Crystal record: Tl2In2V2O7 (P-3m1)

The starting structure is that of Tl4V2O7 (P-3m1), with the Tl on one of its sites replaced by In.

Method
VASP relaxed the atoms and the lattice in PBE+U, with PBE PAW potentials (O, V_pv, In_d, Tl_d), a 520 eV cutoff, Gaussian smearing of 0.05 eV, U = 3.25 eV on V d and 5×5×3 k-points along the computed cell's own vectors. r2SCAN was run once at that geometry, with no U, from the same starting spins. The spins are collinear and spin–orbit coupling is left out, so no moment has an orbital part. An atom's moment is the part within a sphere round it, so the atoms' moments needn't add up to the cell's.

Computing times, on virtual CPUs of a shared server
Method | k-points | Work | Runs | Total CPU time
PBE+U (VASP) | 5×5×3 | 1 cell of 13 atoms, relaxed | 7 | 5.1 h
r2SCAN (VASP) | 5×5×3 | 1 cell of 13 atoms, fixed geometry | 1 | 15 min
A total includes any relaxation, mostly from another method's geometry, and further runs for band edges, spin states, other properties or references, whose cells and meshes can differ.

The PBE+U formation energy is against the pure elements, each relaxed by the same method but with no U on V. It includes the fitted corrections of Wang et al. (2021) that the Materials Project uses: −0.687 eV for each O and −1.700 eV for each V. In a test on known compounds, such values lay typically 0.05 eV per atom from measured enthalpies, and over 0.18 in one case of ten. It doesn't show whether the crystal is stable against other compounds.

Structure
The crystal is trigonal, P-3m1 (No. 164), with a = 6.001 Å, c = 7.922 Å. These and the sites are of the conventional cell, and the computed one has 13 atoms.

Element | Site | Position | Spin moment in PBE+U (μB) | Spin moment in r2SCAN (μB)
O | 6i | 0.3175, 0.1587, 0.2049 | 0.00 | 0.00
O | 1b | 0, 0, 1/2 | 0.00 | 0.00
V | 2c | 0, 0, 0.2715 | 0.00 | 0.00
In | 2d | 2/3, 1/3, 0.3931 | 0.00 | 0.00
Tl | 2d | 1/3, 2/3, 0.1009 | 0.00 | 0.00

Results
Property | Method and value
Net spin moment of the 13-atom cell | PBE+U gives 0.00 μB, r2SCAN gives 0.01 μB
Formation energy | PBE+U gives −1.839 eV/atom
Volume | PBE+U gives 19.00 Å³ per atom

In PBE+U the state given has no atom with a moment of 0.1 μB or more, and a gap at the computed k-points. Its spins started with sizes of 3 μB on V. The crystal was first relaxed from a start with parallel spins, and two other patterns of signs were then tried at that geometry. Both ended with much the same moments as the first. An order that wasn't tried may lie lower. The relaxation kept the symmetry of the atoms and their starting spins. Any distortions of under 0.02 Å were then averaged out.